Relaxed structures from a DFT study of β-Ga2O3 (C2/m) with I on 2.78% of the O sites (1.6×10²¹ cm⁻³); periodic array of neutral dopants, site beside 3 Ga (1 of them tetrahedral), at the undoped r2SCAN lattice

They can include metastable forms, forms that only their symmetry keeps from distorting, and reference structures, such as a clean host or a free molecule. Many lattices were held, and may come from another functional.

A doped cell (24 Ga, 1 I and 35 O atoms), relaxed in r2SCAN on the undoped crystal's lattice:
60
Lattice="4.7396 4.5596 5.6432 -4.7396 4.5596 -5.6432 -7.5168 4.5596 5.6385" pbc="T T T"
Ga -4.02 4.565 -3.946
O -3.535 4.512 -2.162
Ga -6.815 7.594 -1.662
O -5.834 6.058 -1.374
Ga -3.988 5.935 -0.878
O -8.173 7.597 -0.386
O -1.99 3.035 -0.307
O -2.036 6.035 -0.289
O -4.083 7.594 0.327
O -10.23 9.161 0.35
O -4.12 4.508 0.411
Ga 0.283 3.025 0.635
Ga -8.315 6.075 0.98
Ga -8.313 9.121 0.978
Ga -2.26 1.487 1.122
Ga -2.257 4.579 1.12
Ga -2.175 7.593 1.056
O -0.37 4.596 1.345
O -6.409 6.107 1.345
O -6.408 9.088 1.34
O -0.374 1.463 1.355
O -0.284 7.592 1.429
Ga -5.393 7.598 1.64
Ga -5.491 4.562 1.695
Ga 0.717 6.056 1.695
O -8.774 7.598 2.086
O -2.598 3.034 2.229
O -2.629 6.099 2.226
O -2.632 9.086 2.227
O -8.485 10.586 2.197
I 1.544 3.035 3.032
O -4.993 4.544 3.446
O -4.882 7.599 3.376
O -4.991 10.652 3.445
O 1.2 6.115 3.48
Ga -8.379 7.602 3.82
Ga -2.089 6.09 3.97
Ga -2.092 9.099 3.97
Ga -8.198 10.603 4.034
O -1.093 4.57 4.266
O -7.245 6.19 4.343
O -1.084 7.596 4.266
O -7.243 9.014 4.329
O -7.241 12.159 4.321
Ga -5.251 6.088 4.526
Ga -5.256 9.109 4.527
Ga 0.804 7.594 4.621
Ga -5.343 12.157 4.637
Ga 0.751 4.694 4.766
O -3.407 6.072 5.274
O -3.408 9.122 5.276
O 2.703 4.595 5.354
O -5.429 7.597 5.832
O -5.491 10.593 5.993
O 0.618 6.122 6.054
Ga -3.554 7.6 6.677
O -1.673 7.599 6.966
Ga -0.754 6.074 7.339
O -3.747 9.171 7.844
Ga -3.457 9.158 9.68
